Crystal record: Au9In3Bi2Sb (R3)

This crystal was built from Au3InBi (P3m1; itself made from Au3In2 by substitution) by replacing 33.3% of the Bi by Sb in an ordered pattern.

How was it computed?
VASP relaxed the cell in r2SCAN, with PBE PAW potentials (In_d, Sb, Au, Bi_d), a 450 eV cutoff, Gaussian smearing of 0.1 eV. A copy was also relaxed with PBEsol (VASP) and the machine-learned potential SevenNet-l3i5.

Computing times, on virtual CPUs of a shared Intel Xeon server
Method | k-points | One run
r2SCAN (VASP) | 5×5×5 | not given
r2SCAN (GPAW) | 5×5×5 | 5.9 min on 8 CPUs
PBEsol (VASP) | 5×5×5 | not given
SevenNet-l3i5 | n/a | under 1 s on 1 CPU
One run is the wall time to compute the 15-atom cell from scratch, at fixed geometry with those k-points, plus any analysis of its bands, orbitals and charges, which differs between methods.

A machine-learned potential finds that this structure, once disturbed, distorts and gains at least 17 meV per atom. The density of states is a broadened average over interpolated bands, and can be 20% or more from the value at the Fermi level itself.

Where are the atoms?
Trigonal, R3 (No. 146, hexagonal axes), with a = 8.062 Å, c = 18.341 Å
In 9b (0.6640, 0.0015, 0.2346)
Au 3a (0, 0, 0.2615), 3a (0, 0, 0.6003), 3a (0, 0, 0.9391), 9b (0.3208, 0.3190, 0.0680), 9b (0.0079, 0.3297, 0.3244)
Sb 3a (0, 0, 0.1085)
Bi 3a (0, 0, 0.4374), 3a (0, 0, 0.7724)

What does the calculation predict?
Property | Method and value
Formation energy (eV/atom) | r2SCAN gives −0.063, PBEsol gives −0.059, SevenNet-l3i5 gives −0.093
Volume per atom (Å³) | r2SCAN gives 22.94, PBEsol gives 22.16, SevenNet-l3i5 gives 23.36
Density of states within 0.4 eV of E_F (states/eV per atom) | r2SCAN gives 0.32, PBEsol gives 0.35

It has no band gap in r2SCAN.

What is known of its stability?
At 0 K, SevenNet-l3i5 finds a vibration that is very soft or unstable.